Monoclinic NaLiSb2Se4 from first principles

This crystal was built from LiAsSe2 (Cc) by making a 1 + 1 superlattice of Li and Na (001) planes, then replacing As by Sb.

Method
Structure relaxed by PBEsol in the program VASP. Relaxed separately: the machine-learned potential PET-OMat-S.

Computing times, on virtual CPUs of a shared Intel Xeon server
Method | k-points | One run
PBEsol (VASP) | 7×7×3 | 2.2 min on 1 CPU
PET-OMat-S | n/a | under 1 s on 1 CPU
One run is the wall time to compute the 8-atom cell from scratch, at fixed geometry with those k-points, plus any analysis of its bands, orbitals and charges, which differs between methods.

Structure
The crystal is monoclinic (Cm). Its primitive cell in extended XYZ format, in Å:
8
Lattice="2.8673 -0.138 2.8816 2.8673 0.138 -2.8816 0 11.7527 0.1958" pbc="T T T"
Na 4.301 0.013 -0.062
Li 4.301 5.903 0.071
Sb 1.434 3.344 -0.106
Sb 1.434 9.096 -0.059
Se 4.301 3.01 0.039
Se 4.301 8.639 0.115
Se 1.434 5.852 0.126
Se 1.434 11.617 0.129

Na has 6 Se at 2.87 to 3.13 Å; Li has 6 Se at 2.74 to 2.94 Å.

Properties
Property | PBEsol | PET-OMat-S
Formation energy (eV/atom) | −0.616 | −0.620
Volume per atom (Å³) | 24.30 | 26.22

Stability
At 0 K, PET-OMat-S finds it unstable, with imaginary vibration at the zone centre (down to 44i cm⁻¹).